Relaxed structures: K2NaNbSe4

Films of K2NaNbSe4 with (100) faces were cut to different thicknesses. Each has the bulk's composition, and bare surfaces. Indices refer to the conventional cell of the ordered crystal (I-42m). The in-plane lattice was held at the bulk's, and all atoms relaxed.

The (100) surface of K2NaNbSe4 (I-42m), 4.0 Å film, relaxed in HSE06:
8
Lattice="8.1422 0 0 0 7.3839 0 0 0 15.7557" pbc="T T F"
Se 2.617 1.455 6.607
Se 5.525 5.929 6.607
K 0 0 7.878
Nb 4.071 0 7.878
K 0 3.692 7.878
Na 4.071 3.692 7.878
Se 5.525 1.455 9.149
Se 2.617 5.929 9.149

The (100) surface of K2NaNbSe4 (I-42m), 4.0 Å film, relaxed in PBEsol:
8
Lattice="7.968 0 0 0 7.2749 0 0 0 15.7557" pbc="T T F"
Se 2.536 1.448 6.593
Se 5.432 5.827 6.593
K 0 0 7.878
Nb 3.984 0 7.878
K 0 3.637 7.878
Na 3.984 3.637 7.878
Se 5.432 1.448 9.162
Se 2.536 5.827 9.162

The (100) surface of K2NaNbSe4 (I-42m), 4.0 Å film, relaxed in r2SCAN:
8
Lattice="8.0909 0 0 0 7.3399 0 0 0 15.7557" pbc="T T F"
Se 2.588 1.463 6.603
Se 5.503 5.877 6.603
K 0 0 7.878
Nb 4.045 0 7.878
K 0 3.67 7.878
Na 4.045 3.67 7.878
Se 5.503 1.463 9.153
Se 2.588 5.877 9.153

The (100) surface of K2NaNbSe4 (I-42m), 8.0 Å film, relaxed in HSE06 (doubtful: the cells may differ in a second way, such as a distortion that only some of them made, so their differences needn't come from the stated change):
16
Lattice="8.1422 0 0 0 7.3839 0 0 0 19.7397" pbc="T T F"
Se 2.522 1.282 6.376
Se 5.62 6.102 6.376
Na 4.071 3.692 7.268
Nb 4.071 0 7.659
K 0 3.692 8.066
K 0 0 8.344
Se 5.333 1.587 9.008
Se 2.809 5.797 9.008
Se 1.262 2.105 10.732
Se 6.88 5.279 10.732
K 4.071 3.692 11.395
K 4.071 0 11.674
Nb 0 3.692 12.08
Na 0 0 12.471
Se 6.593 2.41 13.363
Se 1.549 4.974 13.363

The (100) surface of K2NaNbSe4 (I-42m), 8.0 Å film, relaxed in PBEsol (doubtful: the cells may differ in a second way, such as a distortion that only some of them made, so their differences needn't come from the stated change):
16
Lattice="7.968 0 0 0 7.2749 0 0 0 19.7397" pbc="T T F"
Se 2.442 1.285 6.459
Se 5.526 5.99 6.459
Na 3.984 3.637 7.388
Nb 3.984 0 7.758
K 0 3.637 8.011
K 0 0 8.339
Se 5.258 1.571 9.109
Se 2.71 5.704 9.109
Se 1.274 2.067 10.631
Se 6.694 5.208 10.631
K 3.984 3.637 11.401
K 3.984 0 11.728
Nb 0 3.637 11.981
Na 0 0 12.352
Se 6.426 2.353 13.281
Se 1.542 4.922 13.281

The (100) surface of K2NaNbSe4 (I-42m), 8.0 Å film, relaxed in r2SCAN (doubtful: the cells may differ in a second way, such as a distortion that only some of them made, so their differences needn't come from the stated change):
16
Lattice="8.0909 0 0 0 7.3399 0 0 0 19.7397" pbc="T T F"
Se 2.488 1.293 6.41
Se 5.603 6.047 6.41
Na 4.045 3.67 7.308
Nb 4.045 0 7.695
K 0 3.67 8.02
K 0 0 8.346
Se 5.313 1.59 9.046
Se 2.777 5.75 9.046
Se 1.268 2.08 10.694
Se 6.823 5.26 10.694
K 4.045 3.67 11.394
K 4.045 0 11.72
Nb 0 3.67 12.044
Na 0 0 12.432
Se 6.533 2.377 13.33
Se 1.558 4.963 13.33

The (100) surface of K2NaNbSe4 (I-42m), 15.9 Å film, relaxed in HSE06 (doubtful: the cells may differ in a second way, such as a distortion that only some of them made, so their differences needn't come from the stated change):
32
Lattice="8.1422 0 0 0 7.3839 0 0 0 27.7077" pbc="T T F"
Se 2.526 1.284 6.253
Se 5.616 6.099 6.253
Na 4.071 3.692 7.133
Nb 4.071 0 7.544
K 0 3.692 7.868
K 0 0 8.178
Se 5.337 1.584 8.887
Se 2.805 5.8 8.887
Se 1.191 2.098 10.546
Se 6.951 5.286 10.546
K 4.071 3.692 11.181
K 4.071 0 11.696
Nb 0 3.692 11.899
Na 0 0 12.473
Se 6.568 2.483 13.25
Se 1.575 4.901 13.25
Se 2.496 1.209 14.458
Se 5.646 6.175 14.458
Na 4.071 3.692 15.234
Nb 4.071 0 15.808
K 0 3.692 16.012
K 0 0 16.527
Se 5.262 1.594 17.162
Se 2.88 5.79 17.162
Se 1.266 2.108 18.821
Se 6.877 5.276 18.821
K 4.071 3.692 19.53
K 4.071 0 19.84
Nb 0 3.692 20.164
Na 0 0 20.574
Se 6.597 2.407 21.454
Se 1.545 4.976 21.454

The (100) surface of K2NaNbSe4 (I-42m), 15.9 Å film, relaxed in PBEsol (doubtful: the cells may differ in a second way, such as a distortion that only some of them made, so their differences needn't come from the stated change):
32
Lattice="7.968 0 0 0 7.2749 0 0 0 27.7077" pbc="T T F"
Se 2.44 1.281 6.409
Se 5.528 5.994 6.409
Na 3.984 3.637 7.314
Nb 3.984 0 7.712
K 0 3.637 7.946
K 0 0 8.281
Se 5.256 1.577 9.055
Se 2.712 5.698 9.055
Se 1.202 2.056 10.577
Se 6.766 5.219 10.577
K 3.984 3.637 11.313
K 3.984 0 11.744
Nb 0 3.637 11.938
Na 0 0 12.478
Se 6.397 2.422 13.298
Se 1.571 4.853 13.298
Se 2.413 1.215 14.409
Se 5.555 6.06 14.409
Na 3.984 3.637 15.23
Nb 3.984 0 15.769
K 0 3.637 15.964
K 0 0 16.395
Se 5.186 1.581 17.13
Se 2.782 5.694 17.13
Se 1.272 2.061 18.653
Se 6.696 5.214 18.653
K 3.984 3.637 19.426
K 3.984 0 19.762
Nb 0 3.637 19.996
Na 0 0 20.393
Se 6.424 2.357 21.299
Se 1.544 4.918 21.299

The (100) surface of K2NaNbSe4 (I-42m), 15.9 Å film, relaxed in r2SCAN (doubtful: the cells may differ in a second way, such as a distortion that only some of them made, so their differences needn't come from the stated change):
32
Lattice="8.0909 0 0 0 7.3399 0 0 0 27.7077" pbc="T T F"
Se 2.492 1.293 6.31
Se 5.599 6.047 6.31
Na 4.045 3.67 7.201
Nb 4.045 0 7.602
K 0 3.67 7.866
K 0 0 8.213
Se 5.316 1.59 8.947
Se 2.775 5.75 8.947
Se 1.204 2.075 10.548
Se 6.887 5.265 10.548
K 4.045 3.67 11.247
K 4.045 0 11.718
Nb 0 3.67 11.904
Na 0 0 12.471
Se 6.516 2.446 13.262
Se 1.575 4.894 13.262
Se 2.47 1.224 14.446
Se 5.62 6.116 14.446
Na 4.045 3.67 15.236
Nb 4.045 0 15.804
K 0 3.67 15.99
K 0 0 16.461
Se 5.249 1.595 17.16
Se 2.841 5.745 17.16
Se 1.27 2.08 18.761
Se 6.82 5.26 18.761
K 4.045 3.67 19.494
K 4.045 0 19.842
Nb 0 3.67 20.106
Na 0 0 20.507
Se 6.537 2.377 21.398
Se 1.554 4.963 21.398
